Relaxed structures: RuRh

Films of RuRh were cut with (0001), (10-10) or (10-11) faces. Each has the bulk's composition, and bare surfaces. Indices refer to the conventional cell of the ordered crystal (P-3m1). On the hexagonal axes of the simpler crystal in which Ru and Rh aren't told apart, (0001) is of the type {0001}, (10-10) is of the type {10-10} and (10-11) is of the type {20-21}. The in-plane lattice was held at the bulk's, and all atoms relaxed.

RuRh (P-3m1), relaxed in r2SCAN:
{"group": "P-3m1", "cell": {"a": 2.707, "c": 8.589}, "sites": [["Rh", "2d", "1/3", "2/3", 0.6303], ["Ru", "2d", "1/3", "2/3", 0.1202]]}

The (0001) surface of RuRh (P-3m1), 17.1 Å film, relaxed in r2SCAN:
8
Lattice="2.7069 0 0 -1.3534 2.3442 0 0 0 27.8844" pbc="T T F"
Rh 1.353 0.781 6.491
Ru 0 1.563 8.611
Ru 1.353 0.781 10.677
Rh 0 1.563 12.819
Rh 1.353 0.781 15.066
Ru 0 1.563 17.208
Ru 1.353 0.781 19.273
Rh 0 1.563 21.393

The (0001) surface of RuRh (P-3m1), 17.1 Å film, relaxed in PBEsol:
8
Lattice="2.6935 0 0 -1.3468 2.3327 0 0 0 27.8844" pbc="T T F"
Rh 1.347 0.778 6.52
Ru 0 1.555 8.63
Ru 1.347 0.778 10.693
Rh 0 1.555 12.827
Rh 1.347 0.778 15.057
Ru 0 1.555 17.192
Ru 1.347 0.778 19.254
Rh 0 1.555 21.364

The (10-10) surface of RuRh (P-3m1), 9.3 Å film, relaxed in r2SCAN:
16
Lattice="2.7069 0 0 0 8.5885 0 0 0 20.7748" pbc="T T F"
Rh 1.353 3.182 6.641
Ru 1.353 7.576 6.59
Rh 0 5.42 7.211
Ru 0 1.048 7.276
Ru 0 7.542 8.795
Rh 0 3.193 8.892
Ru 1.353 1.011 9.575
Rh 1.353 5.43 9.604
Rh 1.353 3.159 11.171
Ru 1.353 7.578 11.2
Rh 0 5.396 11.882
Ru 0 1.046 11.98
Ru 0 7.54 13.499
Rh 0 3.169 13.564
Rh 1.353 5.407 14.133
Ru 1.353 1.013 14.185

The (10-10) surface of RuRh (P-3m1), 9.3 Å film, relaxed in PBEsol:
16
Lattice="2.6935 0 0 0 8.5512 0 0 0 20.7748" pbc="T T F"
Ru 1.347 7.536 6.606
Rh 1.347 3.172 6.654
Rh 0 5.391 7.232
Ru 0 1.045 7.286
Ru 0 7.51 8.81
Rh 0 3.178 8.898
Ru 1.347 1.013 9.584
Rh 1.347 5.4 9.604
Rh 1.347 3.151 11.171
Ru 1.347 7.538 11.191
Rh 0 5.373 11.877
Ru 0 1.042 11.965
Rh 0 3.16 13.543
Ru 0 7.507 13.488
Rh 1.347 5.379 14.121
Ru 1.347 1.015 14.169

The (10-11) surface of RuRh (P-3m1), 9.0 Å film, relaxed in r2SCAN:
16
Lattice="2.7069 0 0 -1.3534 8.9027 0 0 0 21.8364" pbc="T T F"
Rh 0 5.765 6.611
Ru 0 8.09 7.526
Ru 0 1.336 7.705
Rh 0 3.879 8.514
Rh 1.353 6.202 8.817
Ru 1.353 8.726 9.675
Ru 1.353 2.036 9.838
Rh 1.353 4.474 10.822
Rh 0 6.893 11.015
Ru 1.353 0.428 11.998
Ru 0 2.641 12.162
Rh 0 5.165 13.019
Rh 1.353 7.488 13.322
Ru 0 1.129 14.132
Ru 1.353 3.277 14.31
Rh 1.353 5.602 15.225

The (10-11) surface of RuRh (P-3m1), 9.0 Å film, relaxed in PBEsol:
16
Lattice="2.6935 0 0 -1.3468 8.8636 0 0 0 21.8364" pbc="T T F"
Rh 0 5.717 6.632
Ru 0 8.049 7.537
Ru 0 1.334 7.721
Rh 0 3.869 8.529
Rh 1.347 6.178 8.825
Ru 1.347 8.685 9.684
Ru 1.347 2.03 9.847
Rh 1.347 4.459 10.82
Rh 0 6.858 11.016
Ru 1.347 0.423 11.99
Ru 0 2.632 12.152
Rh 0 5.138 13.011
Rh 1.347 7.448 13.307
Ru 0 1.12 14.116
Ru 1.347 3.268 14.299
Rh 1.347 5.6 15.204
